Relaxed structures: SrAlSiH

Films of SrAlSiH with (11-20) faces were cut to different thicknesses. Each has the bulk's composition, and bare surfaces. The in-plane lattice was held at the bulk's, and all atoms relaxed.

SrAlSiH (P3m1), relaxed in HSE06:
{"group": "P3m1", "cell": {"a": 4.213, "c": 4.951}, "sites": [["Al", "1b", "1/3", "2/3", 0.4593], ["H", "1b", "1/3", "2/3", 0.1074], ["Si", "1c", "2/3", "1/3", 0.5543], ["Sr", "1a", 0, 0, 0.0013]]}

SrAlSiH (P3m1), relaxed in r2SCAN+D3(BJ):
{"group": "P3m1", "cell": {"a": 4.201, "c": 4.914}, "sites": [["Al", "1b", "1/3", "2/3", 0.46], ["H", "1b", "1/3", "2/3", 0.1075], ["Si", "1c", "2/3", "1/3", 0.5534], ["Sr", "1a", 0, 0, 0.0013]]}

The (11-20) surface of SrAlSiH (P3m1), 4.2 Å film, relaxed in HSE06:
8
Lattice="4.9511 0 0 0 7.2976 0 0 0 15.1034" pbc="T T F"
H 3.768 1.68 5.318
Sr 0.162 3.632 6.363
Al 2.854 0.988 6.536
Si 2.512 5.862 6.561
Si 2.512 2.213 8.542
Al 2.854 4.637 8.567
Sr 0.162 7.281 8.74
H 3.768 5.329 9.785

The (11-20) surface of SrAlSiH (P3m1), 4.2 Å film, relaxed in PBEsol:
8
Lattice="4.796 0 0 0 7.2863 0 0 0 15.1034" pbc="T T F"
H 3.635 1.705 5.277
Sr 0.162 3.609 6.376
Al 2.759 0.983 6.516
Si 2.449 5.848 6.567
Si 2.449 2.205 8.536
Al 2.759 4.626 8.587
Sr 0.162 7.252 8.727
H 3.635 5.348 9.826

The (11-20) surface of SrAlSiH (P3m1), 4.2 Å film, relaxed in r2SCAN:
8
Lattice="4.9706 0 0 0 7.3044 0 0 0 15.1034" pbc="T T F"
H 3.772 1.689 5.335
Sr 0.171 3.631 6.364
Al 2.86 0.984 6.545
Si 2.53 5.87 6.553
Si 2.53 2.218 8.55
Al 2.86 4.636 8.558
Sr 0.171 7.283 8.739
H 3.772 5.342 9.768

The (11-20) surface of SrAlSiH (P3m1), 4.2 Å film, relaxed in r2SCAN+D3(BJ):
8
Lattice="4.9143 0 0 0 7.2762 0 0 0 15.1034" pbc="T T F"
H 3.709 1.693 5.312
Sr 0.172 3.617 6.348
Al 2.83 0.977 6.538
Si 2.516 5.841 6.555
Si 2.516 2.203 8.549
Al 2.83 4.615 8.565
Sr 0.172 7.255 8.755
H 3.709 5.331 9.791

The (11-20) surface of SrAlSiH (P3m1), 8.4 Å film, relaxed in HSE06:
16
Lattice="4.9511 0 0 0 7.2976 0 0 0 19.3101" pbc="T T F"
H 3.475 1.87 5.331
Sr 4.944 3.835 6.412
Si 2.465 5.886 6.421
Al 2.794 0.94 6.518
Si 2.396 2.343 8.47
Al 2.736 4.84 8.628
H 4.525 4.771 8.666
Sr 0.208 7.137 8.658
H 4.525 1.123 10.644
Al 2.736 1.191 10.682
Sr 0.208 3.488 10.652
Si 2.396 5.992 10.84
Al 2.794 4.589 12.792
Sr 4.944 0.186 12.898
Si 2.465 2.237 12.889
H 3.475 5.519 13.979

The (11-20) surface of SrAlSiH (P3m1), 8.4 Å film, relaxed in PBEsol:
16
Lattice="4.796 0 0 0 7.2863 0 0 0 19.3101" pbc="T T F"
H 3.3 1.919 5.298
Sr 0.022 3.778 6.443
Si 2.406 5.874 6.411
Al 2.691 0.946 6.504
Si 2.349 2.332 8.477
Al 2.623 4.831 8.621
H 4.441 4.763 8.649
Sr 0.179 7.131 8.665
Sr 0.179 3.488 10.645
H 4.441 1.12 10.661
Al 2.623 1.188 10.689
Si 2.349 5.975 10.833
Al 2.691 4.589 12.806
Sr 0.022 0.135 12.867
Si 2.406 2.231 12.899
H 3.3 5.562 14.012

The (11-20) surface of SrAlSiH (P3m1), 8.4 Å film, relaxed in r2SCAN:
16
Lattice="4.9706 0 0 0 7.3044 0 0 0 19.3101" pbc="T T F"
H 3.489 1.876 5.339
Sr 0.002 3.827 6.408
Si 2.484 5.896 6.418
Al 2.8 0.945 6.522
Si 2.405 2.344 8.478
Al 2.748 4.84 8.62
H 4.529 4.777 8.659
Sr 0.209 7.147 8.656
H 4.529 1.124 10.651
Al 2.748 1.188 10.69
Sr 0.209 3.494 10.654
Si 2.405 5.996 10.833
Al 2.8 4.597 12.788
Sr 0.002 0.175 12.902
Si 2.484 2.244 12.892
H 3.489 5.528 13.971

The (11-20) surface of SrAlSiH (P3m1), 8.4 Å film, relaxed in r2SCAN+D3(BJ):
16
Lattice="4.9143 0 0 0 7.2762 0 0 0 19.3101" pbc="T T F"
H 3.415 1.886 5.324
Sr 0.015 3.798 6.409
Si 2.461 5.873 6.418
Al 2.762 0.945 6.517
Si 2.391 2.329 8.481
Al 2.718 4.819 8.618
H 4.495 4.757 8.653
Sr 0.199 7.123 8.659
H 4.495 1.119 10.657
Al 2.718 1.181 10.692
Sr 0.199 3.485 10.651
Si 2.391 5.967 10.829
Al 2.762 4.583 12.793
Sr 0.015 0.16 12.901
Si 2.461 2.235 12.892
H 3.415 5.524 13.986

The (11-20) surface of SrAlSiH (P3m1), 12.6 Å film, relaxed in HSE06:
24
Lattice="4.9511 0 0 0 7.2976 0 0 0 23.5168" pbc="T T F"
H 3.361 1.936 5.339
Sr 4.915 3.856 6.388
Si 2.43 5.919 6.385
Al 2.739 0.974 6.534
Si 2.345 2.378 8.49
H 4.503 4.779 8.603
Al 2.719 4.866 8.584
Sr 0.164 7.158 8.631
Al 2.748 1.15 10.639
H 4.5 1.169 10.63
Sr 0.086 3.598 10.705
Si 2.329 6.003 10.755
Si 2.329 2.354 12.762
Sr 0.086 7.247 12.812
Al 2.748 4.799 12.878
H 4.5 4.818 12.887
H 4.503 1.13 14.914
Al 2.719 1.217 14.933
Sr 0.164 3.509 14.886
Si 2.345 6.027 15.027
Al 2.739 4.623 16.982
Sr 4.915 0.207 17.129
Si 2.43 2.27 17.132
H 3.361 5.584 18.178

The (11-20) surface of SrAlSiH (P3m1), 12.6 Å film, relaxed in PBEsol:
24
Lattice="4.796 0 0 0 7.2863 0 0 0 23.5168" pbc="T T F"
H 3.144 1.994 5.307
Sr 4.789 3.79 6.423
Si 2.368 5.904 6.378
Al 2.627 0.978 6.522
Si 2.297 2.367 8.497
H 4.418 4.769 8.597
Al 2.608 4.854 8.581
Sr 0.134 7.149 8.642
Al 2.645 1.153 10.647
H 4.423 1.168 10.64
Sr 0.082 3.596 10.708
Si 2.276 5.996 10.748
Si 2.276 2.353 12.769
Sr 0.082 7.239 12.809
Al 2.645 4.796 12.87
H 4.423 4.811 12.877
H 4.418 1.126 14.92
Al 2.608 1.211 14.936
Sr 0.134 3.506 14.875
Si 2.297 6.01 15.02
Al 2.627 4.621 16.995
Sr 4.789 0.147 17.094
Si 2.368 2.26 17.139
H 3.144 5.637 18.21

The (11-20) surface of SrAlSiH (P3m1), 12.6 Å film, relaxed in r2SCAN:
24
Lattice="4.9706 0 0 0 7.3044 0 0 0 23.5168" pbc="T T F"
H 3.372 1.942 5.339
Sr 4.944 3.848 6.382
Si 2.449 5.928 6.382
Al 2.746 0.979 6.534
Si 2.357 2.379 8.494
H 4.507 4.786 8.594
Al 2.731 4.866 8.578
Sr 0.165 7.168 8.626
Al 2.76 1.151 10.646
H 4.506 1.169 10.632
Sr 0.092 3.601 10.701
Si 2.341 6.009 10.748
Si 2.341 2.357 12.768
Sr 0.092 7.253 12.816
Al 2.76 4.803 12.871
H 4.506 4.821 12.885
H 4.507 1.134 14.922
Al 2.731 1.214 14.939
Sr 0.165 3.516 14.89
Si 2.357 6.031 15.023
Al 2.746 4.631 16.983
Sr 4.944 0.196 17.135
Si 2.449 2.276 17.135
H 3.372 5.594 18.178

The (11-20) surface of SrAlSiH (P3m1), 12.6 Å film, relaxed in r2SCAN+D3(BJ):
24
Lattice="4.9143 0 0 0 7.2762 0 0 0 23.5168" pbc="T T F"
H 3.295 1.952 5.337
Sr 4.899 3.818 6.393
Si 2.426 5.906 6.39
Al 2.705 0.979 6.537
Si 2.338 2.366 8.503
Al 2.699 4.846 8.584
H 4.471 4.765 8.599
Sr 0.155 7.143 8.637
H 4.471 1.165 10.639
Al 2.729 1.147 10.651
Sr 0.091 3.588 10.705
Si 2.319 5.985 10.749
Si 2.319 2.347 12.768
Sr 0.091 7.226 12.812
Al 2.729 4.785 12.866
H 4.471 4.803 12.878
H 4.471 1.127 14.918
Al 2.699 1.207 14.933
Sr 0.155 3.505 14.88
Si 2.338 6.004 15.013
Al 2.705 4.617 16.98
Sr 4.899 0.179 17.124
Si 2.426 2.267 17.127
H 3.295 5.591 18.18

The (11-20) surface of SrAlSiH (P3m1), 16.8 Å film, relaxed in HSE06:
32
Lattice="4.9511 0 0 0 7.2976 0 0 0 27.7236" pbc="T T F"
H 3.324 1.962 5.342
Sr 4.894 3.876 6.378
Si 2.406 5.937 6.372
Al 2.712 0.992 6.537
Si 2.327 2.394 8.496
H 4.482 4.797 8.59
Al 2.698 4.884 8.57
Sr 0.137 7.177 8.627
H 4.476 1.187 10.63
Al 2.725 1.168 10.653
Sr 0.067 3.609 10.693
Si 2.304 6.021 10.735
Si 2.28 2.376 12.777
Al 2.748 4.809 12.84
H 4.493 4.809 12.822
Sr 0.066 7.249 12.798
Al 2.748 1.16 14.884
H 4.493 1.16 14.902
Sr 0.066 3.6 14.926
Si 2.28 6.025 14.946
Si 2.304 2.372 16.989
Sr 0.067 7.258 17.031
Al 2.725 4.817 17.071
H 4.476 4.836 17.094
H 4.482 1.149 19.134
Sr 0.137 3.528 19.097
Al 2.698 1.235 19.154
Si 2.327 6.043 19.228
Al 2.712 4.64 21.187
Sr 4.894 0.227 21.346
Si 2.406 2.288 21.352
H 3.324 5.61 22.382

The (11-20) surface of SrAlSiH (P3m1), 16.8 Å film, relaxed in PBEsol:
32
Lattice="4.796 0 0 0 7.2863 0 0 0 27.7236" pbc="T T F"
H 3.092 2.023 5.314
Sr 4.766 3.807 6.416
Si 2.342 5.921 6.368
Al 2.594 0.996 6.528
Si 2.274 2.383 8.505
H 4.393 4.787 8.587
Al 2.584 4.871 8.569
Sr 0.105 7.167 8.639
H 4.397 1.185 10.64
Al 2.622 1.169 10.661
Sr 0.059 3.606 10.699
Si 2.248 6.013 10.732
Si 2.222 2.375 12.782
Al 2.646 4.804 12.838
H 4.413 4.803 12.82
Sr 0.06 7.238 12.8
Al 2.646 1.161 14.886
H 4.413 1.16 14.904
Sr 0.06 3.595 14.923
Si 2.222 6.018 14.942
Si 2.248 2.369 16.991
Sr 0.059 7.249 17.024
Al 2.622 4.812 17.063
H 4.397 4.828 17.084
H 4.393 1.144 19.137
Sr 0.105 3.524 19.084
Al 2.584 1.228 19.154
Si 2.274 6.027 19.218
Al 2.594 4.639 21.196
Sr 4.766 0.164 21.308
Si 2.342 2.278 21.356
H 3.092 5.666 22.409

The (11-20) surface of SrAlSiH (P3m1), 16.8 Å film, relaxed in r2SCAN:
32
Lattice="4.9706 0 0 0 7.3044 0 0 0 27.7236" pbc="T T F"
H 3.327 1.97 5.34
Sr 4.924 3.866 6.37
Si 2.427 5.947 6.367
Al 2.719 0.997 6.533
Si 2.338 2.396 8.497
H 4.486 4.804 8.579
Al 2.711 4.884 8.562
Sr 0.14 7.187 8.62
H 4.482 1.187 10.629
Al 2.738 1.169 10.655
Sr 0.073 3.612 10.688
Si 2.316 6.027 10.728
Si 2.294 2.379 12.78
Al 2.759 4.814 12.835
H 4.498 4.813 12.819
Sr 0.072 7.255 12.798
Al 2.759 1.161 14.889
H 4.498 1.161 14.905
Sr 0.072 3.603 14.925
Si 2.294 6.031 14.944
Si 2.316 2.374 16.996
Sr 0.073 7.264 17.036
Al 2.738 4.821 17.069
H 4.482 4.839 17.095
H 4.486 1.152 19.144
Sr 0.14 3.534 19.104
Al 2.711 1.232 19.161
Si 2.338 6.048 19.227
Al 2.719 4.649 21.19
Sr 4.924 0.214 21.354
Si 2.427 2.295 21.357
H 3.327 5.622 22.383

The (11-20) surface of SrAlSiH (P3m1), 16.8 Å film, relaxed in r2SCAN+D3(BJ):
32
Lattice="4.9143 0 0 0 7.2762 0 0 0 27.7236" pbc="T T F"
H 3.249 1.981 5.345
Sr 4.878 3.836 6.388
Si 2.402 5.924 6.383
Al 2.677 0.996 6.544
Si 2.318 2.382 8.514
H 4.449 4.783 8.592
Al 2.677 4.863 8.576
Sr 0.128 7.161 8.638
H 4.446 1.183 10.643
Al 2.706 1.164 10.667
Sr 0.07 3.599 10.7
Si 2.295 6.002 10.736
Si 2.271 2.37 12.784
Al 2.728 4.795 12.838
H 4.462 4.795 12.822
Sr 0.07 7.227 12.802
Al 2.728 1.157 14.886
H 4.462 1.156 14.901
Sr 0.07 3.589 14.922
Si 2.271 6.008 14.939
Si 2.295 2.364 16.987
Sr 0.07 7.237 17.024
Al 2.706 4.802 17.056
H 4.446 4.821 17.081
H 4.449 1.144 19.132
Al 2.677 1.225 19.148
Sr 0.128 3.523 19.086
Si 2.318 6.02 19.21
Al 2.677 4.635 21.179
Sr 4.878 0.198 21.335
Si 2.402 2.286 21.34
H 3.249 5.619 22.378
